Relaxed structures: MgZn2O3

The Mg and Zn atoms of MgZn2O3 were arranged in different patterns on the sites that they share. All patterns used one cell of 12 atoms with 6 of these sites, and the atoms and the lattice relaxed.

MgZn2O3 (Cm), Cm order with 44% unlike pairs, relaxed in LDA (Quantum ESPRESSO):
{"group": "Cm", "cell": {"a": 11.627, "b": 3.218, "c": 7.555, "beta": 104.45}, "sites": [["Mg", "2a", 0.2775, 0.5, 0.5531], ["Mg", "2a", 0.3908, 0, 0.2758], ["O", "2a", 0.0945, 0.5, 0.0736], ["O", "2a", 0.1509, 0.5, 0.681], ["O", "2a", 0.2648, 0, 0.4054], ["O", "2a", 0.316, 0, 0.0149], ["O", "2a", 0.4281, 0.5, 0.7387], ["O", "2a", 0.4836, 0.5, 0.3494], ["Zn", "2a", 0.0556, 0, 0.6122], ["Zn", "2a", 0.1129, 0, 0.2253], ["Zn", "2a", 0.2209, 0.5, 0.9431], ["Zn", "2a", 0.4439, 0, 0.8881]]}

MgZn2O3 (Cm), Cm order with 50% unlike pairs, relaxed in LDA (Quantum ESPRESSO):
{"group": "Cm", "cell": {"a": 11.624, "b": 3.219, "c": 7.554, "beta": 104.43}, "sites": [["Mg", "2a", 0.3934, 0, 0.2788], ["Mg", "2a", 0.4471, 0, 0.885], ["O", "2a", 0.0971, 0.5, 0.0723], ["O", "2a", 0.153, 0.5, 0.6844], ["O", "2a", 0.2659, 0, 0.4055], ["O", "2a", 0.3218, 0, 0.0165], ["O", "2a", 0.4311, 0.5, 0.7383], ["O", "2a", 0.4866, 0.5, 0.3492], ["Zn", "2a", 0.0581, 0, 0.6104], ["Zn", "2a", 0.1147, 0, 0.2236], ["Zn", "2a", 0.2262, 0.5, 0.9473], ["Zn", "2a", 0.2799, 0.5, 0.5552]]}

MgZn2O3 (Cm), Cm order with 39% unlike pairs, relaxed in LDA (Quantum ESPRESSO):
{"group": "Cm", "cell": {"a": 11.675, "b": 3.217, "c": 7.514, "beta": 104.27}, "sites": [["Mg", "2a", 0.1159, 0, 0.2218], ["Mg", "2a", 0.395, 0, 0.281], ["O", "2a", 0.0966, 0.5, 0.0733], ["O", "2a", 0.1532, 0.5, 0.6817], ["O", "2a", 0.2664, 0, 0.4045], ["O", "2a", 0.3185, 0, 0.0183], ["O", "2a", 0.4315, 0.5, 0.7392], ["O", "2a", 0.4884, 0.5, 0.3475], ["Zn", "2a", 0.0585, 0, 0.6104], ["Zn", "2a", 0.2236, 0.5, 0.9442], ["Zn", "2a", 0.2811, 0.5, 0.5552], ["Zn", "2a", 0.446, 0, 0.8896]]}
